Relaxed structures: Ca3Mg4

Films of Ca3Mg4 were cut with (0001) or (10-10) faces. Each has the bulk's composition, and bare surfaces. Indices refer to the conventional cell of the ordered crystal (P63/m). On the hexagonal axes of the simpler crystal in which Mg and Ca aren't told apart, (0001) is of the type {0001} and (10-10) is of the type {21-30}. The in-plane lattice was held at the bulk's, and all atoms relaxed.

Ca3Mg4 (P63/m), relaxed in r2SCAN+D3(BJ):
{"group": "P6_3/m", "cell": {"a": 9.416, "c": 5.424}, "sites": [["Ca", "6h", 0.0913, 0.6403, 0.75], ["Mg", "2c", "1/3", "2/3", 0.25], ["Mg", "6h", 0.0462, 0.8283, 0.25]]}

The (0001) surface of Ca3Mg4 (P63/m), 8.2 Å film, relaxed in r2SCAN+D3(BJ):
21
Lattice="9.4248 0 0 -4.7124 8.1622 0 0 0 18.4395" pbc="T T F"
Ca 3.89 0.65 6.35
Ca 6.917 3.044 6.35
Ca 3.33 4.468 6.35
Mg 0.623 1.73 6.592
Mg 0 5.441 6.612
Mg -3.526 6.758 6.592
Mg 2.903 7.837 6.592
Mg 1.906 0.366 9.22
Mg 8.154 1.468 9.22
Mg 4.712 2.721 9.22
Ca 1.299 3.688 9.22
Ca -2.167 5.193 9.22
Mg 4.076 6.328 9.22
Ca 0.869 7.443 9.22
Mg 0.623 1.73 11.847
Mg 0 5.441 11.828
Mg -3.526 6.758 11.847
Mg 2.903 7.837 11.847
Ca 3.89 0.65 12.089
Ca 6.917 3.044 12.089
Ca 3.33 4.468 12.089

The (10-10) surface of Ca3Mg4 (P63/m), 8.1 Å film, relaxed in r2SCAN:
14
Lattice="9.5172 0 0 0 5.4526 0 0 0 20.3754" pbc="T T F"
Ca 4.619 1.363 6.392
Mg 9.073 4.089 7.314
Mg 2.813 4.089 7.66
Mg 1.297 1.363 7.768
Mg 5.81 4.089 8.109
Ca 7.696 1.363 8.947
Ca 3.954 1.363 9.942
Ca 0.804 4.089 10.434
Ca 6.579 4.089 11.428
Mg 8.465 1.363 12.266
Mg 3.462 4.089 12.608
Mg 1.945 1.363 12.715
Mg 5.202 1.363 13.061
Ca 0.139 4.089 13.984

The (10-10) surface of Ca3Mg4 (P63/m), 8.1 Å film, relaxed in PBEsol:
14
Lattice="9.3813 0 0 0 5.4395 0 0 0 20.3754" pbc="T T F"
Ca 4.583 1.36 6.459
Mg 8.923 4.08 7.32
Mg 2.782 4.08 7.702
Mg 1.292 1.36 7.821
Mg 5.739 4.08 8.164
Ca 7.582 1.36 8.961
Ca 3.918 1.36 9.964
Ca 0.773 4.08 10.411
Ca 6.49 4.08 11.414
Mg 8.333 1.36 12.211
Mg 3.399 4.08 12.554
Mg 1.909 1.36 12.673
Mg 5.149 1.36 13.055
Ca 0.107 4.08 13.917

The (10-10) surface of Ca3Mg4 (P63/m), 8.1 Å film, relaxed in r2SCAN+D3(BJ):
14
Lattice="9.4248 0 0 0 5.4162 0 0 0 20.3754" pbc="T T F"
Ca 4.61 1.354 6.389
Mg 8.976 4.062 7.299
Mg 2.786 4.062 7.649
Mg 1.291 1.354 7.74
Mg 5.763 4.062 8.121
Ca 7.636 1.354 8.959
Ca 3.91 1.354 9.944
Ca 0.803 4.062 10.432
Ca 6.501 4.062 11.416
Mg 8.374 1.354 12.254
Mg 3.421 4.062 12.636
Mg 1.926 1.354 12.726
Mg 5.161 1.354 13.077
Ca 0.102 4.062 13.987
